Relaxed structures: ZrSnS2Se2

In ZrSnS2Se2, one Se atom in 8 was replaced by P, As or Bi. All runs used one cell of 24 atoms, in which the atoms and the lattice relaxed.

ZrSnS2Se2 (P2/m), relaxed in r2SCAN+D3(BJ):
{"group": "P2/m", "cell": {"a": 6.081, "b": 3.724, "c": 6.577, "beta": 93.54}, "sites": [["S", "2m", 0.2341, 0, 0.6716], ["Se", "2n", 0.2624, 0.5, 0.1744], ["Sn", "1a", 0, 0, 0], ["Zr", "1f", 0, 0.5, 0.5]]}

P substituting for Se in ZrSnS2Se2 (P2/m), 1 in 8, relaxed in r2SCAN+D3(BJ):
24
Lattice="-5.7903 0 6.554 6.0083 0 6.7838 -5.8993 7.4359 -0.1149" pbc="T T T"
Se -1.67 1.859 1.034
S 1.389 0.024 2.197
S -4.377 3.716 2.254
Zr -0.055 1.859 3.276
Zr -5.848 5.663 3.272
S -1.351 0.006 4.368
S -1.351 3.712 4.368
Se -4.199 5.532 5.407
Se -4.298 1.859 5.461
P 1.523 1.859 5.524
Sn -5.861 3.729 6.49
Sn 0.039 7.424 6.605
Sn 0.369 0.032 6.845
Sn 0.369 3.686 6.845
Se -7.271 5.688 7.607
Se -1.371 5.466 7.721
Se -1.432 1.859 7.819
S -4.402 3.694 8.751
S 1.631 0.002 9.038
Zr -5.739 5.491 9.941
Zr 0.075 1.859 9.973
S -7.178 7.417 10.96
S -1.278 3.737 11.075
Se -4.09 5.622 12.076

P substituting for Se in ZrSnS2Se2 (P2/m), 1 in 8, relaxed in PBE+D3(BJ):
24
Lattice="-5.5915 0 6.4922 5.8904 0 6.7978 -5.741 7.4057 -0.1528" pbc="T T T"
Se -1.683 1.851 1.096
S 1.411 0.024 2.204
S -4.194 3.705 2.216
Zr -5.672 5.646 3.216
Zr 0.005 1.851 3.315
S -1.333 0.006 4.371
S -1.333 3.697 4.371
Se -3.999 5.481 5.322
Se -4.11 1.851 5.385
P 1.673 1.851 5.475
Sn -5.711 3.711 6.418
Sn 0.03 7.397 6.571
Sn 0.433 0.046 6.786
Sn 0.433 3.656 6.786
Se -7.083 5.696 7.564
Se -1.343 5.412 7.717
Se -1.394 1.851 7.791
S -4.181 3.678 8.697
S -4.045 7.404 8.861
Zr 0.14 1.851 9.925
Zr -5.522 5.463 9.861
S -6.989 7.394 10.865
S -1.248 3.714 11.018
Se -3.849 5.628 11.967

As substituting for Se in ZrSnS2Se2 (P2/m), 1 in 8, relaxed in r2SCAN+D3(BJ):
24
Lattice="-5.8361 0 6.61 5.9872 0 6.7832 -5.9117 7.4378 -0.0866" pbc="T T T"
Se -1.729 1.859 0.999
S 1.356 0.034 2.194
S -4.405 3.719 2.313
Zr -0.132 1.859 3.19
Zr -5.849 5.668 3.333
S -1.318 0.026 4.436
S -1.318 3.693 4.436
Se -4.363 1.859 5.527
As 1.603 1.859 5.527
Se -4.228 5.517 5.467
Sn -5.925 3.74 6.518
Sn -0.014 7.417 6.604
Sn 0.31 0.015 6.886
Sn 0.31 3.703 6.886
Se -7.322 5.673 7.682
Se -1.411 5.484 7.769
Se -1.482 1.859 7.868
S -4.48 3.685 8.804
S 1.583 0 9.096
Zr 0.029 1.859 10.003
Zr -5.773 5.489 10.029
S -7.253 7.408 11.017
S -1.342 3.748 11.104
Se -4.152 5.64 12.164

As substituting for Se in ZrSnS2Se2 (P2/m), 1 in 8, relaxed in PBE+D3(BJ):
24
Lattice="-5.6289 0 6.5618 5.867 0 6.8153 -5.7479 7.4023 -0.1268" pbc="T T T"
Se -1.751 1.851 1.046
S 1.378 0.034 2.208
S -4.215 3.708 2.284
Zr -0.101 1.851 3.199
Zr -5.671 5.649 3.286
S -1.292 0.03 4.462
S -1.292 3.671 4.462
Se -4.016 5.464 5.384
Se -4.162 1.851 5.465
As 1.738 1.851 5.461
Sn -5.759 3.722 6.458
Sn -0.011 7.381 6.585
Sn 0.381 0.028 6.854
Sn 0.381 3.673 6.854
Se -7.121 5.672 7.663
Se -1.373 5.432 7.789
Se -1.439 1.851 7.873
S -4.25 3.667 8.77
S -4.096 7.396 8.972
Zr 0.109 1.851 9.98
Zr -5.552 5.455 9.974
S -7.054 7.386 10.95
S -1.306 3.718 11.077
Se -3.897 5.639 12.073

Bi substituting for Se in ZrSnS2Se2 (P2/m), 1 in 8, relaxed in r2SCAN+D3(BJ):
24
Lattice="-5.8647 0 6.6752 6.0412 0 6.8756 -5.953 7.4336 -0.1002" pbc="T T T"
Se -1.797 1.858 0.966
S 1.305 0.068 2.228
S -4.463 3.727 2.343
Zr -0.287 1.858 3.13
Zr -5.875 5.662 3.378
S -1.279 0.045 4.543
S -1.279 3.672 4.543
Bi 2.044 1.858 5.433
Se -4.251 5.491 5.473
Se -4.412 1.858 5.608
Sn -5.946 3.767 6.576
Sn 0.007 7.384 6.676
Sn 0.246 0.041 6.964
Sn 0.246 3.675 6.964
Se -7.356 5.655 7.786
Se -1.403 5.495 7.886
Se -1.504 1.858 8.059
S -4.56 3.649 8.904
S -4.375 7.424 9.119
Zr 0.122 1.858 10.11
Zr -5.786 5.488 10.153
S -7.275 7.413 11.157
S -1.322 3.738 11.258
Se -4.163 5.66 12.248

Bi substituting for Se in ZrSnS2Se2 (P2/m), 1 in 8, relaxed in PBE+D3(BJ):
24
Lattice="-5.739 0 6.7288 5.8616 0 6.8868 -5.8003 7.3617 -0.079" pbc="T T T"
Se -1.838 1.84 0.969
S 1.304 0.091 2.284
S -4.305 3.706 2.389
Zr -0.354 1.84 3.129
Zr -5.748 5.614 3.401
S -1.314 0.048 4.58
S -1.314 3.633 4.58
Bi 2.112 1.84 5.293
Se -4.105 5.461 5.484
Se -4.248 1.84 5.641
Sn -5.813 3.746 6.644
Sn -0.013 7.297 6.723
Sn 0.201 0.077 6.985
Sn 0.201 3.604 6.985
Se -7.26 5.609 7.89
Se -1.459 5.433 7.969
Se -1.569 1.84 8.166
S -4.435 3.59 9.013
S -4.244 7.337 9.197
Zr 0.146 1.84 10.161
Zr -5.687 5.429 10.209
S -7.173 7.359 11.228
S -1.373 3.683 11.307
Se -4.044 5.581 12.292
